Relaxed structures: ScHfN

Films of ScHfN with (11-20) faces were cut to different thicknesses. Each has the bulk's composition, and bare surfaces. The in-plane lattice was held at the bulk's, and all atoms relaxed.

The (11-20) surface of ScHfN (P3m1), 4.8 Å film, relaxed in r2SCAN:
9
Lattice="5.2615 0 0 0 5.5799 0 0 0 16.192" pbc="T T F"
Sc 0.093 2.607 6.481
Hf 2.365 4.841 6.539
N 1.274 0.931 6.639
Hf 2.57 1.882 8.096
N 1.27 3.739 8.096
Sc 5.097 5.519 8.096
N 1.274 0.931 9.553
Sc 0.093 2.607 9.711
Hf 2.365 4.841 9.653

The (11-20) surface of ScHfN (P3m1), 4.8 Å film, relaxed in PBEsol:
9
Lattice="5.2333 0 0 0 5.5291 0 0 0 16.192" pbc="T T F"
Sc 0.102 2.604 6.505
N 1.255 0.916 6.628
Hf 2.364 4.781 6.574
Hf 2.531 1.865 8.096
N 1.231 3.697 8.096
Sc 5.108 5.482 8.096
N 1.255 0.916 9.564
Hf 2.364 4.781 9.618
Sc 0.102 2.604 9.687

The (11-20) surface of ScHfN (P3m1), 6.4 Å film, relaxed in r2SCAN:
12
Lattice="5.2615 0 0 0 5.5799 0 0 0 17.7881" pbc="T T F"
Sc 0.069 2.574 6.448
Hf 2.401 4.854 6.567
N 1.25 0.911 6.659
N 1.258 3.741 7.991
Hf 2.516 1.885 8.131
Sc 5.191 5.564 8.165
Sc 5.191 2.774 9.623
Hf 2.516 4.675 9.657
N 1.258 0.951 9.797
N 1.25 3.701 11.129
Hf 2.401 2.064 11.221
Sc 0.069 5.364 11.341

The (11-20) surface of ScHfN (P3m1), 6.4 Å film, relaxed in PBEsol:
12
Lattice="5.2333 0 0 0 5.5291 0 0 0 17.7881" pbc="T T F"
Sc 0.08 2.572 6.48
N 1.243 0.902 6.644
Hf 2.393 4.794 6.589
N 1.233 3.703 8.014
Hf 2.488 1.864 8.144
Sc 5.183 5.517 8.171
Sc 5.183 2.753 9.617
Hf 2.488 4.628 9.644
N 1.233 0.938 9.774
N 1.243 3.667 11.144
Hf 2.393 2.03 11.199
Sc 0.08 5.336 11.308

The (11-20) surface of ScHfN (P3m1), 8.0 Å film, relaxed in r2SCAN:
15
Lattice="5.2615 0 0 0 5.5799 0 0 0 19.3841" pbc="T T F"
Sc 0.081 2.576 6.43
Hf 2.4 4.85 6.562
N 1.261 0.917 6.662
N 1.252 3.724 7.955
Hf 2.527 1.882 8.138
Sc 5.169 5.554 8.132
N 1.242 0.947 9.692
Sc 0.019 2.793 9.692
Hf 2.447 4.68 9.692
Hf 2.527 1.882 11.246
Sc 5.169 5.554 11.252
N 1.252 3.724 11.429
N 1.261 0.917 12.722
Hf 2.4 4.85 12.822
Sc 0.081 2.576 12.954

The (11-20) surface of ScHfN (P3m1), 8.0 Å film, relaxed in PBEsol:
15
Lattice="5.2333 0 0 0 5.5291 0 0 0 19.3841" pbc="T T F"
Sc 0.09 2.574 6.472
Hf 2.393 4.785 6.599
N 1.254 0.906 6.662
N 1.228 3.689 8.005
Hf 2.504 1.864 8.144
Sc 5.158 5.507 8.14
N 1.222 0.94 9.692
Sc 0.022 2.766 9.692
Hf 2.431 4.643 9.692
Hf 2.504 1.864 11.241
Sc 5.158 5.507 11.244
N 1.228 3.689 11.379
N 1.254 0.906 12.722
Hf 2.393 4.785 12.785
Sc 0.09 2.574 12.912
